Relaxed structures: RhPtPb4

Films of RhPtPb4 with (110) faces were cut to different thicknesses. Each has the bulk's composition, and bare surfaces. Indices refer to the conventional cell of the ordered crystal (Cmme). On the tetragonal axes of the simpler crystal in which Rh and Pt aren't told apart, (110) is of the type {112}. The in-plane lattice was held at the bulk's, and all atoms relaxed.

The (110) surface of RhPtPb4 (Cmme), 5.1 Å film, relaxed in PBE (Quantum ESPRESSO):
12
Lattice="5.7294 0 0 0 9.8391 0 0 0 17.1761" pbc="T T F"
Pb 4.765 7.445 6.507
Pb 0.46 4.166 7.06
Pb 0.466 0.808 7.229
Rh 3.542 9.627 7.618
Pt 3.637 5.202 7.682
Pb 1.783 7.425 8.225
Pb 3.593 2.414 8.951
Pt 1.74 4.637 9.494
Rh 1.834 0.212 9.558
Pb 4.911 9.031 9.947
Pb 4.917 5.673 10.117
Pb 0.611 2.394 10.669

The (110) surface of RhPtPb4 (Cmme), 7.6 Å film, relaxed in PBE (Quantum ESPRESSO):
18
Lattice="5.7294 0 0 0 9.8391 0 0 0 19.7041" pbc="T T F"
Pb 4.6 7.419 6.381
Pb 0.667 0.784 7.307
Pb 0.603 4.145 7.251
Pt 3.455 5.117 7.526
Rh 3.495 9.662 7.556
Pb 1.725 7.438 8.08
Pb 3.415 2.401 8.913
Rh 1.928 0.057 9.852
Pt 1.928 4.753 9.852
Pb 4.793 5.833 9.852
Pb 4.793 9.01 9.852
Pb 0.44 2.401 10.791
Pb 2.13 7.438 11.624
Rh 0.36 9.662 12.148
Pt 0.401 5.117 12.178
Pb 3.189 0.784 12.397
Pb 3.253 4.145 12.453
Pb 4.985 7.419 13.323

The (110) surface of RhPtPb4 (Cmme), 10.1 Å film, relaxed in PBE (Quantum ESPRESSO):
24
Lattice="5.7294 0 0 0 9.8391 0 0 0 22.2322" pbc="T T F"
Pb 4.708 7.268 6.392
Pb 0.668 0.629 7.246
Pb 0.617 4.212 7.171
Rh 3.591 9.52 7.622
Pt 3.543 5.013 7.707
Pb 1.807 7.384 8.068
Pb 3.371 2.309 8.611
Pt 1.739 4.909 9.818
Rh 1.902 0.087 9.857
Pb 4.803 5.878 10.033
Pb 4.895 8.996 9.951
Pb 0.377 2.409 10.545
Pb 1.958 7.43 11.687
Pb 3.261 3.962 12.199
Pb 3.17 0.843 12.281
Pt 0.596 4.93 12.414
Rh 0.433 9.752 12.375
Pb 4.694 7.53 13.621
Pb 0.528 2.455 14.164
Pt 4.522 4.826 14.525
Rh 4.474 0.319 14.61
Pb 1.667 9.21 14.986
Pb 1.718 5.627 15.062
Pb 3.356 2.571 15.84
